Relaxed structures: Si2GeSn

Biaxial strain was applied to Si2GeSn in the (0001) plane. Positive strain is tensile. The atoms and the rest of the lattice relaxed, so that the only stress is the imposed one.

Si2GeSn (P3m1), relaxed in PW91 (VASP):
{"group": "P3m1", "cell": {"a": 4.123, "c": 6.822}, "sites": [["Ge", "1a", 0, 0, 0.5632], ["Si", "1a", 0, 0, 0.9219], ["Si", "1b", "1/3", "2/3", 0.4509], ["Sn", "1b", "1/3", "2/3", 0.0641]]}

Si2GeSn (P3m1), -2% biaxial strain in the (0001) plane, relaxed in PBE (GPAW):
{"group": "P3m1", "cell": {"a": 4.033, "c": 6.853}, "sites": [["Ge", "1a", 0, 0, 0.5643], ["Si", "1a", 0, 0, 0.9199], ["Si", "1b", "1/3", "2/3", 0.4491], ["Sn", "1b", "1/3", "2/3", 0.0667]]}

Si2GeSn (P3m1), -1% biaxial strain in the (0001) plane, relaxed in PBE (GPAW):
{"group": "P3m1", "cell": {"a": 4.074, "c": 6.828}, "sites": [["Ge", "1a", 0, 0, 0.5637], ["Si", "1a", 0, 0, 0.9212], ["Si", "1b", "1/3", "2/3", 0.4498], ["Sn", "1b", "1/3", "2/3", 0.0653]]}

Si2GeSn (P3m1), +1% biaxial strain in the (0001) plane, relaxed in PBE (GPAW):
{"group": "P3m1", "cell": {"a": 4.156, "c": 6.783}, "sites": [["Ge", "1a", 0, 0, 0.5625], ["Si", "1a", 0, 0, 0.9236], ["Si", "1b", "1/3", "2/3", 0.451], ["Sn", "1b", "1/3", "2/3", 0.0629]]}

Si2GeSn (P3m1), +2% biaxial strain in the (0001) plane, relaxed in PBE (GPAW):
{"group": "P3m1", "cell": {"a": 4.197, "c": 6.764}, "sites": [["Ge", "1a", 0, 0, 0.5621], ["Si", "1a", 0, 0, 0.9247], ["Si", "1b", "1/3", "2/3", 0.4514], ["Sn", "1b", "1/3", "2/3", 0.0617]]}

Si2GeSn (P3m1), +2% biaxial strain in the (0001) plane, relaxed in PW91 (VASP):
{"group": "P3m1", "cell": {"a": 4.206, "c": 6.78}, "sites": [["Ge", "1a", 0, 0, 0.5622], ["Si", "1a", 0, 0, 0.9242], ["Si", "1b", "1/3", "2/3", 0.4518], ["Sn", "1b", "1/3", "2/3", 0.0617]]}

Si2GeSn (P3m1), +2% biaxial strain in the (0001) plane, relaxed in r2SCAN (VASP):
{"group": "P3m1", "cell": {"a": 4.152, "c": 6.709}, "sites": [["Ge", "1a", 0, 0, 0.5625], ["Si", "1a", 0, 0, 0.924], ["Si", "1b", "1/3", "2/3", 0.4516], ["Sn", "1b", "1/3", "2/3", 0.062]]}

Si2GeSn (P3m1), +2% biaxial strain in the (0001) plane, other dimensions held, relaxed in PBE (GPAW):
{"group": "P3m1", "cell": {"a": 4.197, "c": 6.805}, "sites": [["Ge", "1a", 0, 0, 0.5626], ["Si", "1a", 0, 0, 0.9243], ["Si", "1b", "1/3", "2/3", 0.4511], ["Sn", "1b", "1/3", "2/3", 0.062]]}
